Relaxed structures: Cd2SeTe

In Cd2SeTe, every Cd atom was replaced by Zn or Hg. Each began in the structure of Cd2SeTe, and the atoms and the lattice relaxed within its symmetry.

Hg2SeTe (P3m1), held on the lattice of Cd2SeTe, relaxed in LDA (GPAW):
{"group": "P3m1", "cell": {"a": 4.376, "c": 7.169}, "sites": [["Hg", "1a", 0, 0, 0.4855], ["Hg", "1b", "1/3", "2/3", 0.0125], ["Se", "1a", 0, 0, 0.1221], ["Te", "1b", "1/3", "2/3", 0.6279]]}
